Trigonal Na2Mn2Ga2O7 from first principles

The starting structure is that of K2Sb2Al2O7 (P-3m1), with Sb replaced by Mn, K replaced by Na, and Al replaced by Ga.

Method
VASP relaxed the atoms and the lattice in PBE+U, with PBE PAW potentials (O, Na_pv, Mn_pv, Ga_d), a 520 eV cutoff, Gaussian smearing of 0.05 eV, U = 3.9 eV on Mn d and 5×5×3 k-points along the computed cell's own vectors. r2SCAN was run once at that geometry, with no U, from the same starting spins. The spins are collinear and spin–orbit coupling is left out, so no moment has an orbital part. An atom's moment is the part within a sphere round it, so the atoms' moments needn't add up to the cell's. In a test, such moments on V to Ni lay typically 0.2 to 0.4 μB from measured ordered moments. In a test, a search of spin orders like the one below ended with antiparallel spins for three in four known antiferromagnets, and with parallel ones for seven in eight ferromagnets.

Computing times, on virtual CPUs of a shared Intel Xeon server
Method | k-points | Work | Runs | Total CPU time
PBE+U (VASP) | 5×5×3 | 1 cell of 13 atoms, relaxed | 7 | 2.8 h
r2SCAN (VASP) | 5×5×3 | 1 cell of 13 atoms, fixed geometry | 1 | 13 min
A total includes any relaxation, mostly from another method's geometry, and further runs for band edges, spin states, other properties or references, whose cells and meshes can differ.

A machine-learned potential finds that the relaxed structure, once disturbed, distorts and gains about 230 meV per atom or more. In a metal, r2SCAN tends to overstate moments. The PBE+U formation energy is against the pure elements, each relaxed by the same method but with no U on Mn. It includes the fitted corrections of Wang et al. (2021) that the Materials Project uses: −0.687 eV for each O and −1.668 eV for each Mn. In a test on known compounds, such values lay typically 0.05 eV per atom from measured enthalpies, and over 0.18 in one case of ten. It doesn't show whether the crystal is stable against other compounds.

Structure
The crystal is trigonal, P-3m1 (No. 164), with a = 5.891 Å, c = 8.284 Å. These and the sites are of the conventional cell, and the computed one has 13 atoms.

Element | Site | Position | Spin moment in PBE+U (μB) | Spin moment in r2SCAN (μB)
O | 6i | 0.3316, 0.1658, 0.3102 | −0.08 | −0.02
O | 1a | 0, 0, 0 | 0.03 | 0.03
Na | 2d | 1/3, 2/3, 0.4097 | 0.00 | 0.00
Mn | 2d | 2/3, 1/3, 0.2324 | 3.94 | 3.67
Ga | 2c | 0, 0, 0.2183 | 0.04 | 0.05

Results
Property | Method and value
Net spin moment of the 13-atom cell | PBE+U gives 8.00 μB, r2SCAN gives 8.00 μB
Formation energy | PBE+U gives −1.695 eV/atom
Volume | PBE+U gives 19.15 Å³ per atom

In PBE+U the state given has parallel spins, and no gap or one of under 0.1 eV. Its spins started with sizes of 5 μB on Mn. The crystal was first relaxed from a start with parallel spins, and two other patterns of signs were then tried at that geometry. The first state is the one given. The nearest other had antiparallel spins that cancel, and lay 4 meV per atom of Mn above it. So small a difference leaves the true order open. The relaxation kept the symmetry of the atoms and their starting spins. Any distortions of under 0.02 Å were then averaged out.